Relaxed structures: BeZnTe2

The outermost plane of Te on both faces of a (010) film of BeZnTe2 was replaced by S or Se. The film has 16 atoms in its cell. They relaxed, at the in-plane lattice that an earlier step gave it.

A (010) film of BeZnTe2, about 8 Å thick ({11-20} on the underlying hexagonal axes), relaxed in PBEsol:
16
Lattice="6.775 0 0 0 7.0983 0 0 0 19.3778" pbc="T T F"
Te 6.005 0.609 6.337
Te 2.372 3.139 6.54
Zn 3.599 0.971 7.111
Be 0.161 2.602 7.148
Be 3.275 4.055 8.586
Te 5.744 4.075 8.578
Zn 6.691 6.544 8.565
Te 2.54 6.398 8.788
Te 2.54 2.849 10.589
Be 3.275 0.506 10.792
Te 5.744 0.526 10.8
Zn 6.691 2.995 10.813
Be 0.161 6.151 12.23
Zn 3.599 4.52 12.267
Te 2.372 6.688 12.837
Te 6.005 4.158 13.041

A (010) film of BeZnTe2, about 8 Å thick ({11-20} on the underlying hexagonal axes), relaxed in r2SCAN:
16
Lattice="6.775 0 0 0 7.0983 0 0 0 19.3778" pbc="T T F"
Te 6.005 0.593 6.282
Te 2.377 3.154 6.489
Zn 3.593 0.968 7.053
Be 0.158 2.604 7.082
Zn 6.685 6.537 8.534
Be 3.272 4.065 8.56
Te 5.754 4.051 8.568
Te 2.543 6.421 8.777
Te 2.543 2.872 10.6
Be 3.272 0.515 10.818
Te 5.754 0.502 10.809
Zn 6.685 2.988 10.844
Zn 3.593 4.517 12.324
Be 0.158 6.153 12.296
Te 2.377 6.703 12.888
Te 6.005 4.142 13.096

A (010) film of BeZnTe2, about 8 Å thick ({11-20} on the underlying hexagonal axes), with S for the outermost Te, relaxed in PBEsol:
16
Lattice="6.775 0 0 0 7.0983 0 0 0 19.7058" pbc="T T F"
Te 2.336 3.022 6.747
S 5.963 0.756 6.944
Zn 3.76 1.009 7.397
Be 0.113 2.46 7.407
Te 5.735 4.125 8.682
Be 3.255 4.022 8.756
Zn 6.68 6.616 8.756
Te 2.543 6.384 8.918
Te 2.543 2.834 10.788
Be 3.255 0.473 10.95
Zn 6.68 3.067 10.95
Te 5.735 0.576 11.024
Zn 3.76 4.558 12.309
Be 0.113 6.009 12.298
S 5.963 4.305 12.762
Te 2.336 6.571 12.959

A (010) film of BeZnTe2, about 8 Å thick ({11-20} on the underlying hexagonal axes), with S for the outermost Te, relaxed in r2SCAN:
16
Lattice="6.775 0 0 0 7.0983 0 0 0 19.7058" pbc="T T F"
Te 2.342 3.032 6.69
S 5.965 0.748 6.903
Zn 3.752 1 7.337
Be 0.11 2.462 7.339
Be 3.253 4.028 8.726
Te 5.745 4.109 8.67
Zn 6.674 6.612 8.733
Te 2.545 6.401 8.911
Te 2.545 2.852 10.795
Be 3.253 0.479 10.979
Te 5.745 0.56 11.035
Zn 6.674 3.063 10.973
Zn 3.752 4.549 12.369
Be 0.11 6.011 12.366
S 5.965 4.297 12.803
Te 2.342 6.582 13.015

A (010) film of BeZnTe2, about 8 Å thick ({11-20} on the underlying hexagonal axes), with Se for the outermost Te, relaxed in PBEsol:
16
Lattice="6.775 0 0 0 7.0983 0 0 0 19.7058" pbc="T T F"
Te 2.348 3.068 6.728
Se 5.985 0.696 6.76
Zn 3.7 0.995 7.351
Be 0.132 2.514 7.372
Te 5.737 4.108 8.705
Zn 6.683 6.591 8.749
Be 3.261 4.034 8.752
Te 2.541 6.388 8.932
Te 2.541 2.839 10.774
Be 3.261 0.485 10.953
Te 5.737 0.558 11.001
Zn 6.683 3.042 10.957
Be 0.132 6.063 12.334
Zn 3.7 4.544 12.354
Se 5.985 4.245 12.946
Te 2.348 6.617 12.978

A (010) film of BeZnTe2, about 8 Å thick ({11-20} on the underlying hexagonal axes), with Se for the outermost Te, relaxed in r2SCAN:
16
Lattice="6.775 0 0 0 7.0983 0 0 0 19.7058" pbc="T T F"
Se 5.985 0.686 6.719
Te 2.354 3.08 6.673
Zn 3.692 0.988 7.293
Be 0.13 2.517 7.303
Be 3.258 4.041 8.724
Te 5.746 4.089 8.693
Zn 6.677 6.586 8.724
Te 2.543 6.408 8.923
Te 2.543 2.858 10.783
Be 3.258 0.491 10.982
Te 5.746 0.54 11.013
Zn 6.677 3.037 10.981
Zn 3.692 4.537 12.413
Be 0.13 6.066 12.403
Se 5.985 4.235 12.986
Te 2.354 6.629 13.033
